Relaxed structures: LiFeP

The amount of Cd in LiFeP was varied, by putting it in place of one Li atom in cells of 24 and 12 atoms. In each cell the atoms and the lattice relaxed.

LiFeP (P4/nmm), relaxed in r2SCAN (GPAW):
{"group": "P4/nmm", "origin": 2, "cell": {"a": 3.681, "c": 5.877}, "sites": [["Fe", "2a", 0.25, 0.75, 0], ["Li", "2c", 0.25, 0.25, 0.6527], ["P", "2c", 0.25, 0.25, 0.205]]}

Cd substituting for Li in LiFeP (P4/nmm), 12.5% Cd, relaxed in PBEsol (VASP):
{"group": "I4mm", "cell": {"a": 7.357, "c": 11.634}, "sites": [["Cd", "2a", 0, 0, 0.6809], ["Fe", "8d", 0, 0.2503, 0.5018], ["Fe", "8d", 0, 0.2506, 0.9973], ["Li", "2a", 0, 0, 0.1717], ["Li", "4b", 0, 0.5, 0.1724], ["Li", "8c", 0.2449, 0.2449, 0.3281], ["P", "2a", 0, 0, 0.3977], ["P", "2a", 0, 0, 0.8977], ["P", "4b", 0, 0.5, 0.3959], ["P", "8c", 0.2451, 0.2451, 0.1016]]}

Cd substituting for Li in LiFeP (P4/nmm), 12.5% Cd, relaxed in PBE (CP2K):
{"group": "I4mm", "cell": {"a": 7.45, "c": 11.751}, "sites": [["Cd", "2a", 0, 0, 0.6816], ["Fe", "8d", 0, 0.2505, 0.5017], ["Fe", "8d", 0, 0.2508, 0.9973], ["Li", "2a", 0, 0, 0.1714], ["Li", "4b", 0, 0.5, 0.1723], ["Li", "8c", 0.2439, 0.2439, 0.3283], ["P", "2a", 0, 0, 0.3973], ["P", "2a", 0, 0, 0.8983], ["P", "4b", 0, 0.5, 0.3953], ["P", "8c", 0.2449, 0.2449, 0.1017]]}

Cd substituting for Li in LiFeP (P4/nmm), 25% Cd, relaxed in PBEsol (VASP) (doubtful):
12
Lattice="-3.7082 3.7082 0 -3.7082 -3.7082 0 3.7082 0 5.7988" pbc="T T T"
Fe -3.708 0.016 0.01
Fe -5.547 1.854 0.01
Fe -1.87 1.854 0.01
Fe -3.708 3.693 0.01
P -3.708 -1.854 1.139
P -3.708 1.854 1.24
Li -5.562 0 1.979
Li -1.854 0 1.979
Cd 0 1.854 3.685
Li 0 -1.854 3.833
P -1.854 0 4.65
P 1.854 0 4.65

Cd substituting for Li in LiFeP (P4/nmm), 25% Cd, relaxed in r2SCAN (GPAW):
12
Lattice="-3.732 3.732 0 -3.732 -3.732 0 3.732 0 5.8502" pbc="T T T"
Fe -3.732 0.015 0.008
Fe -5.583 1.866 0.008
Fe -1.881 1.866 0.008
Fe -3.732 3.717 0.008
P -3.732 -1.866 1.15
P -3.732 1.866 1.246
Li -5.598 0 2
Li -1.866 0 2
Cd 0 1.866 3.718
Li 0 -1.866 3.854
P -1.866 0 4.7
P 1.866 0 4.7

Cd substituting for Li in LiFeP (P4/nmm), 25% Cd, relaxed in PBE (CP2K):
12
Lattice="-3.7549 3.7549 0 -3.7549 -3.7549 0 3.7549 0 5.8749" pbc="T T T"
Fe -3.755 0.016 0.012
Fe -5.617 1.877 0.012
Fe -1.893 1.877 0.012
Fe -3.755 3.739 0.012
P -3.755 -1.877 1.15
P -3.755 1.877 1.263
Li -5.632 0 1.998
Li -1.877 0 1.998
Cd 0 1.877 3.726
Li 0 -1.877 3.887
P -1.877 0 4.714
P 1.877 0 4.714
